Relaxed structures: PbSiCSn

In PbSiCSn, every Si atom was replaced by Ti, V, Nb or Hf. Each began in the structure of PbSiCSn, and the atoms and the lattice relaxed within its symmetry.

PbTiCSn (P3m1), unstable to distortion according to a learned potential, relaxed in rev-vdW-DF2 (VASP):
{"group": "P3m1", "cell": {"a": 3.431, "c": 25.104}, "sites": [["C", "1b", "1/3", "2/3", 0.0547], ["C", "1b", "1/3", "2/3", 0.7358], ["C", "1c", "2/3", "1/3", 0.1566], ["Pb", "1a", 0, 0, 0.3668], ["Pb", "1a", 0, 0, 0.905], ["Pb", "1c", "2/3", "1/3", 0.5973], ["Sn", "1a", 0, 0, 0.024], ["Sn", "1a", 0, 0, 0.4937], ["Sn", "1c", "2/3", "1/3", 0.2454], ["Ti", "1b", "1/3", "2/3", 0.1368], ["Ti", "1b", "1/3", "2/3", 0.8128], ["Ti", "1c", "2/3", "1/3", 0.7173]]}

PbVCSn (P3m1), unstable to distortion according to a learned potential, relaxed in rev-vdW-DF2 (VASP):
{"group": "P3m1", "cell": {"a": 3.367, "c": 24.515}, "sites": [["C", "1b", "1/3", "2/3", 0.0556], ["C", "1b", "1/3", "2/3", 0.7234], ["C", "1c", "2/3", "1/3", 0.1497], ["Pb", "1a", 0, 0, 0.3697], ["Pb", "1a", 0, 0, 0.8956], ["Pb", "1c", "2/3", "1/3", 0.6138], ["Sn", "1a", 0, 0, 0.0182], ["Sn", "1a", 0, 0, 0.4994], ["Sn", "1c", "2/3", "1/3", 0.2448], ["V", "1b", "1/3", "2/3", 0.1339], ["V", "1b", "1/3", "2/3", 0.8061], ["V", "1c", "2/3", "1/3", 0.7362]]}

PbNbCSn (P3m1), unstable to distortion according to a learned potential, relaxed in rev-vdW-DF2 (VASP):
{"group": "P3m1", "cell": {"a": 3.433, "c": 25.78}, "sites": [["C", "1b", "1/3", "2/3", 0.0546], ["C", "1b", "1/3", "2/3", 0.7351], ["C", "1c", "2/3", "1/3", 0.1578], ["Nb", "1b", "1/3", "2/3", 0.1352], ["Nb", "1b", "1/3", "2/3", 0.8134], ["Nb", "1c", "2/3", "1/3", 0.7174], ["Pb", "1a", 0, 0, 0.3677], ["Pb", "1a", 0, 0, 0.904], ["Pb", "1c", "2/3", "1/3", 0.5987], ["Sn", "1a", 0, 0, 0.0211], ["Sn", "1a", 0, 0, 0.491], ["Sn", "1c", "2/3", "1/3", 0.2502]]}

PbVCSn (P3m1), held on the lattice of PbSiCSn, relaxed in rev-vdW-DF2 (VASP):
{"group": "P3m1", "cell": {"a": 3.252, "c": 26.848}, "sites": [["C", "1b", "1/3", "2/3", 0.0546], ["C", "1b", "1/3", "2/3", 0.7328], ["C", "1c", "2/3", "1/3", 0.1467], ["Pb", "1a", 0, 0, 0.3715], ["Pb", "1a", 0, 0, 0.8979], ["Pb", "1c", "2/3", "1/3", 0.6116], ["Sn", "1a", 0, 0, 0.0161], ["Sn", "1a", 0, 0, 0.4999], ["Sn", "1c", "2/3", "1/3", 0.2342], ["V", "1b", "1/3", "2/3", 0.1253], ["V", "1b", "1/3", "2/3", 0.8096], ["V", "1c", "2/3", "1/3", 0.746]]}
